Relaxed structures: LiSbS2

The amount of Zn in LiSbS2 was varied, by putting it in place of one Li atom in cells of 48 and 24 atoms. In each cell the atoms and the lattice relaxed.

LiSbS2 (R-3), relaxed in HSE06 (our DFT code):
{"group": "R-3", "cell": {"a": 14.025, "c": 9.375}, "sites": [["Li", "18f", 0.0095, 0.4189, 0.1761], ["S", "18f", 0.0076, 0.5811, 0.3377], ["S", "18f", 0.0462, 0.872, 0.3127], ["Sb", "18f", 0.0496, 0.8774, 0.8193]]}

LiSbS2 (R-3), relaxed in optB88-vdW (CP2K):
{"group": "R-3", "cell": {"a": 14.118, "c": 9.44}, "sites": [["Li", "18f", 0.012, 0.4236, 0.1727], ["S", "18f", 0.0005, 0.5773, 0.3352], ["S", "18f", 0.0492, 0.8681, 0.3249], ["Sb", "18f", 0.0527, 0.8797, 0.8125]]}

Zn substituting for Li in LiSbS2 (R-3), 8.33% Zn, relaxed in r2SCAN (our DFT code):
48
Lattice="7.039 4.1545 -6.193 -7.0906 4.0564 -6.315 0.1107 8.0499 6.1493" pbc="T T T"
S 0.581 10.392 -9.653
S -2.147 7.759 -9.585
S 1.51 6.638 -9.541
Li -1.169 12.042 -7.77
Li 3.954 7.28 -7.732
S -3.784 6.841 -6.555
S 1.099 12.137 -6.27
S 2.967 5.241 -6.192
S 2.154 8.707 -6.053
S -1.533 9.677 -6.132
S -0.426 5.978 -6.039
Sb -2.03 7.468 -4.921
Sb 0.529 10.2 -4.883
Li 3.02 13.04 -4.821
Sb 1.616 6.672 -4.723
Li -3.076 11.247 -4.696
Li -1.153 3.913 -4.623
Sb -4.96 4.617 -4.621
Sb 5.55 5.699 -4.608
Li 4.231 9.249 -4.6
Sb -0.495 14.211 -4.627
S -3.064 5.105 -3.204
S 4.209 7.119 -3.185
S -4.114 9.176 -3.232
S 1.086 3.969 -3.107
S 3.121 11.142 -3.134
S -1.162 12.395 -3.119
Li -4.185 7.049 -1.786
Sb -5.497 10.539 -1.793
Li 3.114 4.942 -1.721
Sb 5.008 11.639 -1.716
Sb 0.442 2.165 -1.634
Sb -1.442 9.58 -1.615
Li 1.279 12.373 -1.649
Zn -2.939 13.012 -1.649
Sb -0.459 6.049 -1.53
Sb 2.175 8.72 -1.47
S 1.617 6.516 -0.258
S -2.088 7.6 -0.285
S 0.612 10.243 -0.291
S -2.807 11.106 -0.195
S -1.077 4.142 -0.105
S 4.068 9.207 -0.014
Li 2.992 11.148 1.398
Li 0.967 4.42 1.584
S -1.46 9.616 3.197
S -0.489 5.908 3.252
S 2.222 8.577 3.257

Zn substituting for Li in LiSbS2 (R-3), 8.33% Zn, relaxed in PBEsol (our DFT code):
48
Lattice="6.9118 4.0536 -6.0279 -6.9567 3.9877 -6.1199 0.0793 7.9297 6.0025" pbc="T T T"
S 0.568 10.245 -9.367
S -2.131 7.552 -9.263
S 1.544 6.505 -9.246
Li 3.81 7.078 -7.551
Li -1.091 11.756 -7.535
S -3.791 6.722 -6.315
S 2.943 5.109 -6.006
S 1.074 12 -6.043
S -0.438 5.852 -5.881
S 2.123 8.588 -5.881
S -1.546 9.529 -5.942
Sb -2.008 7.306 -4.664
Sb -4.882 4.585 -4.555
Sb 0.486 10.035 -4.646
Li -1.091 3.793 -4.498
Sb 5.397 5.536 -4.535
Sb 1.594 6.563 -4.519
Li 4.17 9.141 -4.472
Li -3.071 11.023 -4.548
Sb -0.459 13.953 -4.54
S -2.957 5.051 -3.116
S 4.074 6.986 -3.077
S -3.995 9.007 -3.099
S 1.061 3.957 -3.006
S 2.99 10.913 -3.005
S -1.124 12.124 -3.008
Li -4.152 6.864 -1.682
Sb -5.398 10.396 -1.651
Li 3.114 4.917 -1.636
Sb -1.487 9.395 -1.601
Sb 4.905 11.375 -1.566
Li 1.165 12.184 -1.589
Zn -2.902 12.848 -1.612
Sb 0.394 2.118 -1.539
Sb -0.432 5.921 -1.531
Sb 2.116 8.617 -1.478
S 1.608 6.395 -0.202
S -2.101 7.429 -0.23
S 0.567 10.099 -0.233
S -2.841 10.932 -0.158
S -1.09 4.005 -0.105
S 4.046 9.078 -0.016
Li -3.854 8.813 1.383
Li 2.873 10.882 1.42
Li 0.972 4.353 1.484
S 2.162 8.474 3.113
S -1.507 9.458 3.097
S -0.502 5.772 3.164

Zn substituting for Li in LiSbS2 (R-3), 8.33% Zn, relaxed in r2SCAN+D4 (our DFT code):
48
Lattice="6.9858 4.1104 -6.1137 -7.0329 4.0234 -6.2226 0.0986 7.9995 6.0814" pbc="T T T"
S 0.576 10.312 -9.489
S 1.523 6.573 -9.375
S -2.133 7.671 -9.415
Li -1.14 11.925 -7.664
Li 3.899 7.195 -7.648
S -3.791 6.79 -6.439
S 1.089 12.073 -6.171
S 2.954 5.183 -6.109
S -1.538 9.613 -6.068
S -0.435 5.928 -5.984
S 2.142 8.652 -6
Sb -2.017 7.408 -4.827
Sb 0.514 10.12 -4.805
Sb 1.602 6.626 -4.658
Li -1.128 3.867 -4.565
Sb -4.926 4.589 -4.557
Li -3.07 11.148 -4.628
Sb -0.478 14.104 -4.554
Sb 5.494 5.631 -4.546
Li 4.202 9.196 -4.548
S -3.018 5.083 -3.155
S -4.063 9.097 -3.17
S 1.078 3.962 -3.061
S 4.153 7.064 -3.134
S 3.065 11.043 -3.08
S -1.147 12.275 -3.062
Sb -5.464 10.472 -1.752
Li 3.11 4.931 -1.676
Li -4.162 6.976 -1.728
Sb 4.965 11.531 -1.677
Sb 0.42 2.142 -1.614
Sb -1.446 9.497 -1.575
Li 1.232 12.287 -1.614
Zn -2.928 12.93 -1.619
Sb -0.444 6.001 -1.502
Sb 2.148 8.669 -1.444
S 1.615 6.461 -0.21
S -2.085 7.525 -0.233
S 0.599 10.177 -0.237
S -2.818 11.022 -0.16
S -1.075 4.083 -0.101
S 4.059 9.153 -0.009
Li -3.954 8.856 1.376
Li 2.948 11.041 1.412
Li 0.986 4.369 1.545
S -1.477 9.554 3.13
S -0.498 5.86 3.183
S 2.199 8.529 3.18

Zn substituting for Li in LiSbS2 (R-3), 8.33% Zn, relaxed in HSE06 (our DFT code):
48
Lattice="7.0471 4.1459 -6.1823 -7.0977 4.0624 -6.2931 0.0978 8.0403 6.1286" pbc="T T T"
S 0.578 10.366 -9.666
S 1.465 6.643 -9.564
S -2.138 7.762 -9.615
Li 4.018 7.28 -7.691
Li -1.211 12.067 -7.735
S -3.767 6.878 -6.528
S 1.1 12.085 -6.257
S 2.945 5.249 -6.183
S -1.505 9.661 -6.073
S -0.44 5.988 -5.983
S 2.136 8.675 -5.993
Sb -2.039 7.482 -4.883
Sb 0.553 10.191 -4.832
Li 2.954 13.018 -4.807
Sb 1.608 6.639 -4.688
Li -3.029 11.238 -4.678
Sb -0.532 14.201 -4.671
Li -1.179 3.953 -4.589
Sb -4.979 4.608 -4.629
Sb 5.566 5.7 -4.629
Li 4.207 9.2 -4.576
S -3.095 5.081 -3.189
S 4.227 7.088 -3.172
S -4.154 9.19 -3.235
S 1.093 3.94 -3.107
S 3.149 11.145 -3.138
S -1.18 12.396 -3.141
Li -4.172 7.077 -1.796
Sb -5.504 10.535 -1.754
Li 3.06 4.937 -1.744
Sb 5.017 11.633 -1.693
Li 1.32 12.311 -1.663
Sb 0.477 2.159 -1.596
Sb -0.503 6.051 -1.565
Sb -1.442 9.598 -1.643
Zn -2.931 13.018 -1.629
Sb 2.162 8.681 -1.508
S 1.574 6.517 -0.31
S -2.08 7.615 -0.335
S 0.612 10.214 -0.342
S -2.79 11.088 -0.198
S -1.088 4.178 -0.1
S 4.026 9.166 -0.026
Li 2.992 11.159 1.363
Li 0.941 4.417 1.593
S -1.437 9.598 3.237
S -0.495 5.916 3.293
S 2.187 8.56 3.294

Zn substituting for Li in LiSbS2 (R-3), 8.33% Zn, relaxed in optB88-vdW (CP2K):
48
Lattice="7.0687 4.1491 -6.2374 -7.1104 4.079 -6.33 0.0813 8.1175 6.2118" pbc="T T T"
S 0.6 10.493 -9.591
S 1.59 6.618 -9.488
S -2.196 7.739 -9.526
Li 3.958 7.266 -7.81
Li -1.163 12.107 -7.813
S -3.905 6.865 -6.569
S 1.1 12.287 -6.293
S 3.024 5.224 -6.249
S -0.468 5.984 -6.168
S 2.203 8.786 -6.168
S -1.598 9.787 -6.235
Sb -2.056 7.51 -4.967
Sb 0.508 10.268 -4.943
Sb 1.613 6.713 -4.809
Li 3.042 13.151 -4.783
Li -1.145 3.963 -4.667
Li -3.075 11.29 -4.717
Sb -4.99 4.676 -4.57
Sb 5.548 5.682 -4.569
Li 4.22 9.29 -4.639
Sb -0.479 14.285 -4.57
S 1.074 4.065 -3.154
S -3.003 5.186 -3.182
S 4.145 7.153 -3.155
S -4.069 9.215 -3.245
S 3.038 11.15 -3.15
S -1.149 12.38 -3.079
Sb -5.537 10.627 -1.842
Sb 5.013 11.673 -1.761
Sb 0.412 2.169 -1.709
Li 3.115 5.022 -1.692
Li -4.199 7.082 -1.729
Li 1.245 12.409 -1.622
Zn -2.974 13.091 -1.638
Sb -0.456 6.074 -1.463
Sb -1.485 9.618 -1.515
Sb 2.169 8.786 -1.395
S -2.17 7.607 -0.159
S 0.613 10.345 -0.151
S -1.091 4.086 -0.072
S 1.662 6.495 -0.141
S -2.897 11.189 -0.109
S 4.149 9.298 0.025
Li 2.978 11.196 1.471
Li 1.033 4.375 1.552
S -1.563 9.724 3.137
S -0.536 5.892 3.188
S 2.249 8.668 3.173

Zn substituting for Li in LiSbS2 (R-3), 16.7% Zn, relaxed in r2SCAN (our DFT code):
24
Lattice="7.1927 4.0829 3.1303 -7.0352 3.9445 2.9555 -0.041 -8.1588 3.2137" pbc="T T T"
Sb -1.419 1.535 1.491
Sb -0.574 -2.027 1.678
Sb 2.17 0.543 1.688
S 0.638 2.176 2.8
S 1.557 -1.606 2.922
S -2.096 -0.411 2.861
S -2.813 3 2.971
S -1.261 -3.868 3.244
S 4.059 1.059 3.168
Li -4.055 0.661 4.467
Li 3.018 3.042 4.491
Zn -2.991 -3.265 4.745
Li -1.069 3.797 4.713
Li 0.985 -3.718 4.796
Li 4.076 -0.965 4.785
S -3.733 -1.386 5.955
S 3.026 -3.026 6.231
S 1.21 3.854 6.177
S -1.417 1.404 6.363
S -0.397 -2.301 6.496
S 2.221 0.399 6.494
Sb -1.99 -0.745 7.626
Sb 0.616 1.982 7.643
Sb 1.639 -1.711 7.791

Zn substituting for Li in LiSbS2 (R-3), 16.7% Zn, relaxed in PBEsol (our DFT code):
24
Lattice="7.0422 4.0081 3.0406 -6.9231 3.9128 2.8988 -0.0229 -8.0292 3.1079" pbc="T T T"
Sb -1.453 1.491 1.415
Sb -0.527 -2.017 1.575
Sb 2.116 0.581 1.582
S 0.619 2.196 2.746
S -2.082 -0.443 2.829
S 1.576 -1.569 2.878
S -2.839 2.957 2.916
S -1.217 -3.872 3.134
S 4.05 1.088 3.06
Li -3.899 0.767 4.385
Li 2.916 2.946 4.421
Li 1.01 -3.672 4.593
Zn -2.948 -3.174 4.583
Li 3.947 -0.989 4.609
Li -1.016 3.695 4.58
S -3.744 -1.347 5.832
S 1.162 3.899 6.046
S 3.025 -2.986 6.068
S -1.446 1.417 6.168
S -0.421 -2.282 6.271
S 2.153 0.442 6.258
Sb -1.965 -0.75 7.505
Sb 0.551 1.981 7.502
Sb 1.587 -1.659 7.614

Zn substituting for Li in LiSbS2 (R-3), 16.7% Zn, relaxed in r2SCAN+D4 (our DFT code):
24
Lattice="7.1304 4.0548 3.0913 -6.9844 3.9282 2.9277 -0.0363 -8.0987 3.1586" pbc="T T T"
Sb -1.418 1.516 1.485
Sb -0.552 -2.014 1.652
Sb 2.145 0.552 1.668
S 0.632 2.176 2.807
S 1.564 -1.594 2.921
S -2.083 -0.424 2.863
S -2.825 2.979 2.954
S 4.053 1.075 3.124
S -1.244 -3.868 3.191
Li -3.991 0.71 4.423
Li 2.983 3.011 4.462
Li -1.049 3.763 4.646
Li 1.008 -3.714 4.703
Zn -2.978 -3.225 4.668
Li 4.025 -0.969 4.7
S -3.745 -1.361 5.893
S 3.023 -3.006 6.146
S 1.195 3.876 6.107
S -1.43 1.417 6.245
S -0.41 -2.279 6.361
S 2.195 0.422 6.36
Sb -1.978 -0.734 7.537
Sb 0.589 1.98 7.542
Sb 1.608 -1.68 7.674

Zn substituting for Li in LiSbS2 (R-3), 16.7% Zn, relaxed in HSE06 (our DFT code):
24
Lattice="7.1986 4.0708 3.1054 -7.0561 3.9418 2.9553 -0.0413 -8.1494 3.208" pbc="T T T"
Sb -1.416 1.541 1.439
Sb -0.607 -2.007 1.615
Sb 2.165 0.515 1.641
S 0.631 2.14 2.734
S -2.098 -0.402 2.796
S 1.511 -1.601 2.853
S -2.786 2.983 2.96
S -1.248 -3.847 3.216
S 4.027 1.022 3.155
Li 3.023 3.047 4.447
Li -4.13 0.651 4.451
Zn -2.973 -3.26 4.744
Li -1.113 3.828 4.725
Li 0.941 -3.712 4.81
Li 4.132 -0.962 4.785
S -3.712 -1.356 5.935
S 1.205 3.8 6.145
S 2.981 -3.016 6.206
S -1.396 1.391 6.401
S -0.401 -2.284 6.547
S 2.199 0.369 6.517
Sb -2.011 -0.734 7.628
Sb 0.638 1.972 7.66
Sb 1.651 -1.721 7.813

Zn substituting for Li in LiSbS2 (R-3), 16.7% Zn, relaxed in optB88-vdW (CP2K):
24
Lattice="7.1954 4.111 3.1506 -7.0621 3.9922 3.0035 -0.0356 -8.2002 3.2027" pbc="T T T"
Sb -1.462 1.519 1.577
Sb -0.53 -2.056 1.739
Sb 2.176 0.581 1.766
S 0.642 2.241 2.935
S 1.64 -1.657 3.042
S -2.155 -0.456 2.984
S -2.891 3.047 3.039
S 4.155 1.122 3.208
S -1.244 -3.973 3.265
Li -4.042 0.755 4.545
Li 3.014 3.05 4.583
Zn -3.025 -3.237 4.733
Li -1.06 3.856 4.722
Li 1.061 -3.818 4.776
Li 4.056 -0.998 4.761
S -3.871 -1.378 6.009
S 3.087 -3.047 6.242
S 1.187 4.009 6.215
S -1.512 1.489 6.298
S -0.44 -2.321 6.415
S 2.236 0.476 6.397
Sb -2.012 -0.728 7.639
Sb 0.555 2.026 7.631
Sb 1.608 -1.668 7.761
